Computed properties of Au3Sn2Cu2Al2 (P3m1)

Au3Sn2Cu2Al2 was derived from Au3Ag2Cu2In2 (P3m1; itself made from AuIn2 by substitution) by replacing In by Al, then replacing Ag by Sn.

Structure relaxed by PBEsol in the program GPAW. Relaxed separately: the machine-learned potential SevenNet-0.

Computing times, on virtual CPUs of a shared server
Method | k-points | One run
PBEsol (GPAW) | 8×8×4 | 1.7 min on 8 CPUs
r2SCAN (GPAW) | 8×8×4 | 11 min on 8 CPUs
SevenNet-0 | n/a | under 1 s on 1 CPU
One run is the wall time to compute the 9-atom cell from scratch, at fixed geometry with those k-points, plus any analysis of its bands, orbitals and charges, which differs between methods.

An atom moved by 1.2 Å as the cell relaxed, so its bonds may not be those that it was built with. The cell's proportions changed by 32% as it relaxed. A machine-learned potential finds that this structure, once disturbed, distorts and gains at least 20 meV per atom. The density of states is a broadened average over interpolated bands, and can be 20% or more from the value at the Fermi level itself.

The crystal is trigonal, P3m1 (No. 156), with a = 4.250 Å, c = 10.495 Å. Its sites are Cu 1a (0, 0, 0.6139), 1b (1/3, 2/3, 0.9091); Sn 1c (2/3, 1/3, 0.5054), 1a (0, 0, 0.2989); Al 1c (2/3, 1/3, 0.0611), 1b (1/3, 2/3, 0.6768); Au 1a (0, 0, 0.9739), 1c (2/3, 1/3, 0.7915), 1b (1/3, 2/3, 0.1694).

At 0 K, SevenNet-0 finds almost no stiffness against one strain.

Property | Method and value
Formation energy (eV/atom) | PBEsol gives −0.139, SevenNet-0 gives −0.150
Volume per atom (Å³) | PBEsol gives 18.24, SevenNet-0 gives 18.84
Density of states at E_F (states/eV per atom) | PBEsol gives 0.32

It has no band gap in PBEsol.